Relaxed structures: PbSnTe2

Films of PbSnTe2 with (010) faces were cut to different thicknesses. Each has the bulk's composition, and bare surfaces. Indices refer to the conventional cell of the ordered crystal (C2/m). On the cubic axes of the simpler crystal in which Sn and Pb aren't told apart, (010) is of the type {110}. The in-plane lattice was held at the bulk's, and all atoms relaxed.

PbSnTe2 (C2/m), relaxed in PBE:
{"group": "C2/m", "cell": {"a": 15.218, "b": 4.588, "c": 7.955, "beta": 100.12}, "sites": [["Pb", "4i", 0.1273, 0.5, 0.3753], ["Sn", "4i", 0.1228, 0, 0.8749], ["Te", "2b", 0, 0.5, 0], ["Te", "2c", 0, 0, 0.5], ["Te", "4i", 0.2474, 0.5, 0.7602]]}

The (010) surface of PbSnTe2 (C2/m), 4.6 Å film, relaxed in PBE:
16
Lattice="7.9559 -0.0003 0 -2.6736 14.9803 0 0 0 15.2939" pbc="T T F"
Te 0 0 6.475
Te 5.384 3.674 6.467
Te 2.641 7.49 6.463
Te -0.101 11.306 6.467
Pb 2.651 1.918 6.855
Sn -0.002 5.664 6.862
Sn 5.284 9.316 6.862
Pb 2.632 13.062 6.855
Sn 6.621 1.826 8.432
Pb 3.968 5.572 8.439
Pb 1.314 9.408 8.439
Sn -1.338 13.154 8.432
Te 3.978 0 8.831
Te 1.236 3.816 8.827
Te -1.337 7.49 8.819
Te 4.047 11.164 8.827

The (010) surface of PbSnTe2 (C2/m), 6.9 Å film, relaxed in PBE:
24
Lattice="7.9559 -0.0003 0 -2.6736 14.9803 0 0 0 17.5879" pbc="T T F"
Te 2.641 7.49 6.534
Te 0 0 6.626
Pb 2.634 1.88 6.619
Te 5.423 3.699 6.582
Te -0.14 11.281 6.582
Pb 2.648 13.1 6.619
Sn -0.035 5.62 6.674
Sn 5.317 9.36 6.674
Te 3.978 0 8.794
Sn 6.603 1.868 8.794
Te 1.246 3.752 8.794
Pb 3.936 5.624 8.794
Te -1.337 7.49 8.794
Pb 1.346 9.356 8.794
Te 4.036 11.228 8.794
Sn -1.32 13.112 8.794
Sn -0.035 5.62 10.914
Sn 5.317 9.36 10.914
Te 0 0 10.962
Pb 2.634 1.88 10.969
Te 5.423 3.699 11.006
Te -0.14 11.281 11.006
Pb 2.648 13.1 10.969
Te 2.641 7.49 11.054

The (010) surface of PbSnTe2 (C2/m), 9.2 Å film, relaxed in PBE:
32
Lattice="7.9559 -0.0003 0 -2.6736 14.9803 0 0 0 19.8818" pbc="T T F"
Te 0 0 6.393
Te 5.384 3.698 6.377
Te 2.641 7.49 6.37
Te -0.101 11.282 6.377
Pb 2.659 1.928 6.714
Pb 2.624 13.052 6.714
Sn 0.006 5.675 6.787
Sn 5.276 9.305 6.787
Sn 6.622 1.84 8.366
Pb 3.971 5.582 8.401
Pb 1.312 9.398 8.401
Sn -1.34 13.14 8.366
Te 3.978 0 8.713
Te 1.246 3.782 8.742
Te 4.036 11.198 8.742
Te -1.337 7.49 8.774
Te 0 0 11.108
Te 5.373 3.708 11.139
Te -0.09 11.272 11.139
Te 2.641 7.49 11.169
Pb 2.649 1.908 11.481
Sn -0.003 5.65 11.516
Sn 5.286 9.33 11.516
Pb 2.634 13.072 11.481
Sn 6.613 1.815 13.095
Sn -1.331 13.165 13.095
Pb 3.961 5.562 13.168
Pb 1.322 9.418 13.168
Te 3.978 0 13.512
Te 1.235 3.792 13.505
Te -1.337 7.49 13.489
Te 4.047 11.188 13.505

The (010) surface of PbSnTe2 (C2/m), 11.5 Å film, relaxed in PBE:
40
Lattice="7.9559 -0.0003 0 -2.6736 14.9803 0 0 0 22.1758" pbc="T T F"
Te 5.388 3.698 6.53
Te 2.641 7.49 6.504
Te -0.105 11.282 6.53
Te 0 0 6.555
Pb 2.671 1.936 6.659
Sn 0.019 5.679 6.732
Sn 5.263 9.301 6.732
Pb 2.611 13.044 6.659
Sn 6.625 1.842 8.619
Sn -1.343 13.138 8.619
Te 3.978 0 8.718
Pb 3.967 5.589 8.679
Pb 1.315 9.391 8.679
Te 1.24 3.778 8.751
Te -1.337 7.49 8.775
Te 4.042 11.202 8.751
Te 0 0 11.088
Pb 2.615 1.853 11.088
Te 5.388 3.731 11.088
Sn -0.055 5.592 11.088
Te 2.641 7.49 11.088
Sn 5.337 9.388 11.088
Te -0.105 11.249 11.088
Pb 2.667 13.127 11.088
Te 1.24 3.778 13.424
Te -1.337 7.49 13.401
Te 4.042 11.202 13.424
Te 3.978 0 13.458
Pb 3.967 5.589 13.497
Pb 1.315 9.391 13.497
Sn 6.625 1.842 13.557
Sn -1.343 13.138 13.557
Sn 0.019 5.679 15.444
Sn 5.263 9.301 15.444
Pb 2.671 1.936 15.517
Pb 2.611 13.044 15.517
Te 0 0 15.621
Te 5.388 3.698 15.646
Te -0.105 11.282 15.646
Te 2.641 7.49 15.672
